Relaxed structures: NbWS4

In a sheet of NbWS4, one Nb atom in 6 was replaced by Sc, V or Ta. All runs used one cell of 36 atoms, in which the atoms and the in-plane lattice relaxed.

Sc substituting for Nb in a sheet of NbWS4, 1 in 6, relaxed in PBEsol:
36
Lattice="9.7315 5.6458 0 -9.7315 5.6458 0 0 0 16.153" pbc="T T F"
S -1.695 1.028 6.52
S 1.695 1.028 6.52
S -3.296 3.759 6.514
S 3.296 3.759 6.514
S -4.837 6.646 6.497
S -1.622 6.568 6.5
S 1.622 6.568 6.5
S 4.837 6.646 6.497
S 0 9.278 6.541
S 0 3.674 6.57
S -3.198 9.387 6.557
S 3.198 9.387 6.557
Sc 0 0.012 8.075
W -1.723 2.863 8.075
W 1.723 2.863 8.075
Nb -6.42 5.712 8.075
Nb -3.253 5.653 8.075
Nb 0 5.656 8.075
Nb 3.253 5.653 8.075
Nb 6.42 5.712 8.075
W -1.615 8.363 8.075
W 1.615 8.363 8.075
W -4.853 8.47 8.075
W 4.853 8.47 8.075
S -1.695 1.028 9.629
S 1.695 1.028 9.629
S 0 3.674 9.579
S -3.296 3.759 9.635
S 3.296 3.759 9.635
S -1.622 6.568 9.649
S 1.622 6.568 9.649
S 0 9.278 9.608
S -3.198 9.387 9.592
S 3.198 9.387 9.592
S -4.837 6.646 9.652
S 4.837 6.646 9.652

V substituting for Nb in a sheet of NbWS4, 1 in 6, relaxed in PBEsol:
36
Lattice="9.6584 5.5914 0 -9.6584 5.5914 0 0 0 16.153" pbc="T T F"
S -1.537 0.921 6.549
S 1.537 0.921 6.549
S -3.207 3.687 6.541
S 0 3.701 6.535
S 3.207 3.687 6.541
S -4.844 6.545 6.509
S 4.844 6.545 6.509
S -1.608 6.566 6.508
S 1.608 6.566 6.508
S -3.222 9.285 6.536
S 3.222 9.285 6.536
S 0 9.374 6.583
V 0 0.037 8.075
W -1.594 2.763 8.075
W 1.594 2.763 8.075
Nb -6.462 5.608 8.075
Nb -3.221 5.617 8.075
Nb 0 5.621 8.075
Nb 3.221 5.617 8.075
Nb 6.462 5.608 8.075
W -4.838 8.362 8.075
W -1.606 8.383 8.075
W 1.606 8.383 8.075
W 4.838 8.362 8.075
S -1.537 0.921 9.6
S 1.537 0.921 9.6
S -3.207 3.687 9.608
S 0 3.701 9.614
S 3.207 3.687 9.608
S -4.844 6.545 9.64
S 4.844 6.545 9.64
S -1.608 6.566 9.641
S 1.608 6.566 9.641
S -3.222 9.285 9.613
S 3.222 9.285 9.613
S 0 9.374 9.566

Ta substituting for Nb in a sheet of NbWS4, 1 in 6, relaxed in PBEsol:
36
Lattice="9.7024 5.6159 0 -9.7024 5.6159 0 0 0 16.153" pbc="T T F"
S -1.613 0.962 6.513
S 1.613 0.962 6.513
S -3.231 3.712 6.543
S 0 3.715 6.54
S 3.231 3.712 6.543
S -4.851 6.581 6.512
S -1.617 6.582 6.512
S 1.617 6.582 6.512
S 4.851 6.581 6.512
S -3.237 9.327 6.542
S 0 9.334 6.546
S 3.237 9.327 6.542
Ta 0 0.029 8.075
W -1.615 2.792 8.075
W 1.615 2.792 8.075
Nb -6.463 5.638 8.075
Nb -3.233 5.64 8.075
Nb 0 5.638 8.075
Nb 3.233 5.64 8.075
Nb 6.463 5.638 8.075
W -4.853 8.404 8.075
W -1.622 8.4 8.075
W 1.622 8.4 8.075
W 4.853 8.404 8.075
S -1.613 0.962 9.636
S 1.613 0.962 9.636
S -3.231 3.712 9.606
S 0 3.715 9.609
S 3.231 3.712 9.606
S -4.851 6.581 9.638
S -1.617 6.582 9.637
S 1.617 6.582 9.637
S 4.851 6.581 9.638
S -3.237 9.327 9.607
S 0 9.334 9.603
S 3.237 9.327 9.607
